Relaxed structures: Ca2LaSi6

In Ca2LaSi6, every Ca atom was replaced by Sc, Sr or Y. Each began in the structure of Ca2LaSi6, and the atoms and the lattice relaxed within its symmetry.

Ca2LaSi6 (P6/mmm), relaxed in r2SCAN (our DFT code):
{"group": "P6/mmm", "cell": {"a": 7.039, "c": 4.374}, "sites": [["Ca", "2c", "1/3", "2/3", 0], ["La", "1a", 0, 0, 0], ["Si", "6k", 0, 0.3345, 0.5]]}

Ca2LaSi6 (P6/mmm), relaxed in OFR2 (VASP):
{"group": "P6/mmm", "cell": {"a": 7.108, "c": 4.23}, "sites": [["Ca", "2c", "1/3", "2/3", 0], ["La", "1a", 0, 0, 0], ["Si", "6k", 0, 0.3347, 0.5]]}

Sc2LaSi6 (P6/mmm), relaxed in r2SCAN (our DFT code):
{"group": "P6/mmm", "cell": {"a": 7.055, "c": 3.872}, "sites": [["La", "1a", 0, 0, 0], ["Sc", "2c", "1/3", "2/3", 0], ["Si", "6k", 0, 0.3399, 0.5]]}

Sc2LaSi6 (P6/mmm), relaxed in OFR2 (VASP):
{"group": "P6/mmm", "cell": {"a": 7.058, "c": 3.816}, "sites": [["La", "1a", 0, 0, 0], ["Sc", "2c", "1/3", "2/3", 0], ["Si", "6k", 0, 0.3399, 0.5]]}

Sr2LaSi6 (P6/mmm), unstable to distortion according to a learned potential, relaxed in r2SCAN (our DFT code):
{"group": "P6/mmm", "cell": {"a": 7.095, "c": 4.602}, "sites": [["La", "1a", 0, 0, 0], ["Si", "6k", 0, 0.3312, 0.5], ["Sr", "2c", "1/3", "2/3", 0]]}

Sr2LaSi6 (P6/mmm), unstable to distortion according to a learned potential, relaxed in OFR2 (VASP):
{"group": "P6/mmm", "cell": {"a": 7.177, "c": 4.447}, "sites": [["La", "1a", 0, 0, 0], ["Si", "6k", 0, 0.3307, 0.5], ["Sr", "2c", "1/3", "2/3", 0]]}

Y2LaSi6 (P6/mmm), relaxed in r2SCAN (our DFT code):
{"group": "P6/mmm", "cell": {"a": 7.099, "c": 4.114}, "sites": [["La", "1a", 0, 0, 0], ["Si", "6k", 0, 0.3371, 0.5], ["Y", "2c", "1/3", "2/3", 0]]}

Y2LaSi6 (P6/mmm), relaxed in OFR2 (VASP):
{"group": "P6/mmm", "cell": {"a": 7.091, "c": 4.053}, "sites": [["La", "1a", 0, 0, 0], ["Si", "6k", 0, 0.3371, 0.5], ["Y", "2c", "1/3", "2/3", 0]]}

Y2LaSi6 (P6/mmm), held on the lattice of Ca2LaSi6, relaxed in PBEsol (our DFT code):
{"group": "P6/mmm", "cell": {"a": 7.094, "c": 4.18}, "sites": [["La", "1a", 0, 0, 0], ["Si", "6k", 0, 0.3362, 0.5], ["Y", "2c", "1/3", "2/3", 0]]}

Y2LaSi6 (P6/mmm), held on the lattice of Ca2LaSi6, relaxed in r2SCAN (our DFT code):
{"group": "P6/mmm", "cell": {"a": 7.038, "c": 4.375}, "sites": [["La", "1a", 0, 0, 0], ["Si", "6k", 0, 0.3356, 0.5], ["Y", "2c", "1/3", "2/3", 0]]}

Y2LaSi6 (P6/mmm), held on the lattice of Ca2LaSi6, relaxed in OFR2 (VASP):
{"group": "P6/mmm", "cell": {"a": 7.108, "c": 4.23}, "sites": [["La", "1a", 0, 0, 0], ["Si", "6k", 0, 0.3363, 0.5], ["Y", "2c", "1/3", "2/3", 0]]}
